HfTiSe6 (Pm)

HfTiSe6 was derived from HfS3 (P21/m) by replacing 50% of the Hf by Ti in an ordered pattern, then replacing S by Se.

We optimised the atoms and lattice with plane-wave r2SCAN+D3(BJ) in our DFT code, keeping the symmetry. We then ran LDA (VASP) on the result. For comparison we relaxed it with the hybrid HSE06+D3(BJ) (our DFT code) and rVV10 (our DFT code).

Computing times, on virtual CPUs of a shared AMD EPYC server
Method | k-points | One run
r2SCAN+D3(BJ) (our DFT code) | 8×11×4 | 5.5 min on 2 CPUs
rVV10 (our DFT code) | 8×11×4 | 3.2 min on 1 CPU
LDA (VASP) | 8×11×4 | not given
r2SCAN (our DFT code) | 8×11×4 | 3.1 min on 1 CPU
HSE06+D3(BJ) (our DFT code) | 8×10×4 | 5.6 min on 16 CPUs
One run is the wall time to compute the 8-atom cell from scratch, at fixed geometry with those k-points, plus any analysis of its bands, orbitals and charges, which differs between methods.

HSE06+D3(BJ) (our DFT code): In tests on layered crystals, this functional made a layer's own lattice about 1% too small, and put the layers about 3% too close. The density of states is a broadened average over interpolated bands, and can be 20% or more from the value at the Fermi level itself.

The crystal is monoclinic, Pm (No. 6), with a = 5.361 Å, b = 3.640 Å, c = 9.350 Å, β = 97.6°. Its sites are Se 1b (0.050, 1/2, 0.827), 1a (0.958, 0, 0.180), 1b (0.611, 1/2, 0.834), 1a (0.387, 0, 0.174), 1b (0.735, 1/2, 0.442), 1a (0.260, 0, 0.545); Ti 1b (0.214, 1/2, 0.342); Hf 1a (0.785, 0, 0.654).

At 0 K, r2SCAN+D3(BJ) finds no imaginary vibration at the zone centre.

Property | r2SCAN+D3(BJ) | HSE06+D3(BJ) | rVV10 | LDA
Band gap (eV) | 0.33 | 0.42 | 0.00 | 0.03
Formation energy (eV/atom) | −1.064 | −1.085 | −0.863 | n/a
Volume per atom (Å³) | 22.60 | 21.20 | 23.12 | n/a
Density of states at E_F (states/eV per atom) | n/a | n/a | 0.22 | n/a
Highest phonon at Γ (cm⁻¹) | 333 | n/a | 297 | n/a

In r2SCAN+D3(BJ) the valence edge is mainly Se p and Ti d; the conduction edge is mainly Se p.